Relaxed structures: TiNi3Zn2

Films of TiNi3Zn2 with (10-10) faces were cut to different thicknesses. Each has the bulk's composition, and bare surfaces. Indices refer to the conventional cell of the ordered crystal (P-3m1). On the cubic axes of the simpler crystal in which Ti and Zn aren't told apart, (10-10) is of the type {211}. The in-plane lattice was held at the bulk's, and all atoms relaxed.

The (10-10) surface of TiNi3Zn2 (P-3m1), 3.5 Å film, relaxed in r2SCAN:
12
Lattice="4.0907 0 0 0 9.9816 0 0 0 15.353" pbc="T T F"
Zn 0 6.593 6.321
Ti 0 1.683 6.568
Ni 0 8.965 6.742
Ni 0 4.033 6.818
Ni 2.045 2.527 7.608
Zn 2.045 0 7.677
Zn 2.045 4.991 7.677
Ni 2.045 7.454 7.745
Ni 0 5.948 8.535
Ni 0 1.017 8.611
Ti 0 8.299 8.785
Zn 0 3.389 9.032

The (10-10) surface of TiNi3Zn2 (P-3m1), 3.5 Å film, relaxed in PBEsol:
12
Lattice="4.0757 0 0 0 9.9463 0 0 0 15.353" pbc="T T F"
Zn 0 6.553 6.299
Ti 0 1.667 6.577
Ni 0 8.926 6.727
Ni 0 3.999 6.83
Ni 2.038 2.51 7.625
Zn 2.038 0 7.677
Zn 2.038 4.973 7.677
Ni 2.038 7.436 7.728
Ni 0 5.947 8.523
Ni 0 1.02 8.626
Ti 0 8.279 8.776
Zn 0 3.393 9.054

The (10-10) surface of TiNi3Zn2 (P-3m1), 3.5 Å film, relaxed in r2SCAN+rVV10:
12
Lattice="4.0761 0 0 0 9.9476 0 0 0 15.353" pbc="T T F"
Zn 0 6.562 6.321
Ti 0 1.672 6.561
Ni 0 8.929 6.744
Ni 0 4.016 6.816
Ni 2.038 2.518 7.61
Zn 2.038 0 7.677
Zn 2.038 4.974 7.677
Ni 2.038 7.43 7.743
Ni 0 5.931 8.537
Ni 0 1.019 8.609
Ti 0 8.276 8.792
Zn 0 3.386 9.032

The (10-10) surface of TiNi3Zn2 (P-3m1), 7.1 Å film, relaxed in r2SCAN:
24
Lattice="4.0907 0 0 0 9.9816 0 0 0 18.8825" pbc="T T F"
Zn 0 6.524 6.54
Ti 0 1.677 6.629
Ni 0 8.973 6.729
Ni 0 3.995 6.8
Zn 2.045 0.032 7.546
Zn 2.045 5.044 7.507
Ni 2.045 7.522 7.541
Ni 2.045 2.595 7.61
Ni 0 0.786 8.835
Ni 0 5.732 8.885
Ti 0 8.269 8.871
Zn 0 3.265 9.04
Zn 2.045 6.717 9.842
Ti 2.045 1.713 10.012
Ni 2.045 4.25 9.997
Ni 2.045 9.196 10.048
Ni 0 2.46 11.342
Ni 0 7.387 11.272
Zn 0 9.949 11.336
Zn 0 4.938 11.375
Ni 2.045 5.986 12.082
Ni 2.045 1.008 12.154
Zn 2.045 3.457 12.343
Ti 2.045 8.305 12.253

The (10-10) surface of TiNi3Zn2 (P-3m1), 7.1 Å film, relaxed in PBEsol:
24
Lattice="4.0757 0 0 0 9.9463 0 0 0 18.8825" pbc="T T F"
Zn 0 6.586 6.564
Ti 0 1.767 6.704
Ni 0 9.053 6.744
Ni 0 4.065 6.901
Zn 2.038 5.168 7.497
Ni 2.038 7.652 7.472
Zn 2.038 0.154 7.555
Ni 2.038 2.719 7.659
Ni 0 0.758 8.885
Ni 0 5.679 8.923
Ti 0 8.233 8.862
Zn 0 3.224 9.118
Zn 2.038 6.722 9.765
Ti 2.038 1.714 10.021
Ni 2.038 4.267 9.96
Ni 2.038 9.188 9.997
Ni 0 7.228 11.224
Zn 0 9.792 11.327
Ni 0 2.295 11.411
Zn 0 4.778 11.386
Ni 2.038 5.881 11.982
Ni 2.038 0.893 12.138
Ti 2.038 8.18 12.178
Zn 2.038 3.36 12.319

The (10-10) surface of TiNi3Zn2 (P-3m1), 7.1 Å film, relaxed in r2SCAN+rVV10:
24
Lattice="4.0761 0 0 0 9.9476 0 0 0 18.8825" pbc="T T F"
Zn 0 6.485 6.54
Ti 0 1.653 6.617
Ni 0 8.929 6.728
Ni 0 3.968 6.794
Zn 2.038 5.011 7.517
Zn 2.038 0.018 7.556
Ni 2.038 2.567 7.615
Ni 2.038 7.478 7.551
Ni 0 0.786 8.83
Ni 0 5.714 8.886
Ti 0 8.24 8.872
Zn 0 3.255 9.032
Zn 2.038 6.692 9.85
Ti 2.038 1.708 10.011
Ni 2.038 4.233 9.996
Ni 2.038 9.162 10.053
Ni 0 2.47 11.331
Ni 0 7.381 11.268
Zn 0 9.93 11.327
Zn 0 4.937 11.365
Ni 2.038 5.979 12.088
Ni 2.038 1.018 12.155
Zn 2.038 3.462 12.342
Ti 2.038 8.295 12.266

The (10-10) surface of TiNi3Zn2 (P-3m1), 10.6 Å film, relaxed in r2SCAN:
36
Lattice="4.0907 0 0 0 9.9816 0 0 0 22.412" pbc="T T F"
Zn 0 6.612 6.534
Ti 0 1.726 6.634
Ni 0 4.05 6.73
Ni 0 9.051 6.723
Zn 2.045 5.09 7.536
Zn 2.045 0.065 7.596
Ni 2.045 2.656 7.611
Ni 2.045 7.543 7.633
Ni 0 0.881 8.846
Ni 0 5.844 8.851
Ti 0 8.328 8.859
Zn 0 3.358 8.964
Ti 2.045 1.73 10.013
Ni 2.045 4.225 10.027
Zn 2.045 6.694 9.993
Ni 2.045 9.206 10.069
Zn 0 0 11.206
Ni 0 2.521 11.224
Zn 0 4.991 11.206
Ni 0 7.46 11.188
Ni 2.045 0.775 12.343
Zn 2.045 3.288 12.419
Ni 2.045 5.756 12.385
Ti 2.045 8.252 12.399
Zn 0 6.624 13.448
Ti 0 1.654 13.553
Ni 0 4.138 13.561
Ni 0 9.1 13.566
Ni 2.045 2.438 14.779
Ni 2.045 7.326 14.801
Zn 2.045 9.916 14.816
Zn 2.045 4.892 14.876
Ni 0 0.931 15.689
Ni 0 5.931 15.682
Ti 0 8.256 15.778
Zn 0 3.37 15.878

The (10-10) surface of TiNi3Zn2 (P-3m1), 10.6 Å film, relaxed in PBEsol:
36
Lattice="4.0757 0 0 0 9.9463 0 0 0 22.412" pbc="T T F"
Zn 0 6.605 6.546
Ti 0 1.735 6.667
Ni 0 9.042 6.74
Ni 0 4.055 6.753
Zn 2.038 5.106 7.546
Zn 2.038 0.096 7.618
Ni 2.038 2.679 7.623
Ni 2.038 7.557 7.629
Ni 0 0.876 8.872
Ni 0 5.824 8.862
Ti 0 8.303 8.87
Zn 0 3.347 8.98
Ti 2.038 1.735 10.018
Ni 2.038 4.219 10.034
Zn 2.038 6.683 9.987
Ni 2.038 9.183 10.071
Zn 0 0 11.206
Ni 0 2.51 11.231
Zn 0 4.973 11.206
Ni 0 7.436 11.181
Ni 2.038 0.763 12.341
Zn 2.038 3.264 12.425
Ni 2.038 5.727 12.378
Ti 2.038 8.212 12.394
Zn 0 6.6 13.432
Ti 0 1.643 13.542
Ni 0 4.122 13.55
Ni 0 9.071 13.54
Ni 2.038 2.389 14.783
Ni 2.038 7.267 14.789
Zn 2.038 9.85 14.794
Zn 2.038 4.84 14.866
Ni 0 0.904 15.672
Ni 0 5.891 15.659
Ti 0 8.212 15.745
Zn 0 3.342 15.866

The (10-10) surface of TiNi3Zn2 (P-3m1), 10.6 Å film, relaxed in r2SCAN+rVV10:
36
Lattice="4.0761 0 0 0 9.9476 0 0 0 22.412" pbc="T T F"
Zn 0 6.577 6.543
Ti 0 1.708 6.631
Ni 0 4.029 6.738
Ni 0 9.011 6.728
Zn 2.038 0.059 7.607
Ni 2.038 2.634 7.624
Zn 2.038 5.063 7.554
Ni 2.038 7.51 7.643
Ni 0 0.878 8.848
Ni 0 5.82 8.859
Ti 0 8.297 8.866
Zn 0 3.344 8.969
Ti 2.038 1.721 10.018
Ni 2.038 4.21 10.029
Zn 2.038 6.668 9.998
Ni 2.038 9.173 10.071
Zn 0 0 11.206
Ni 0 2.514 11.225
Zn 0 4.974 11.206
Ni 0 7.433 11.187
Ni 2.038 0.775 12.341
Zn 2.038 3.28 12.414
Ni 2.038 5.738 12.383
Ti 2.038 8.226 12.394
Zn 0 6.604 13.443
Ti 0 1.651 13.546
Ni 0 4.127 13.553
Ni 0 9.07 13.564
Ni 2.038 2.438 14.769
Ni 2.038 7.314 14.788
Zn 2.038 9.889 14.805
Zn 2.038 4.884 14.858
Ni 0 0.936 15.684
Ni 0 5.918 15.674
Ti 0 8.239 15.781
Zn 0 3.371 15.869
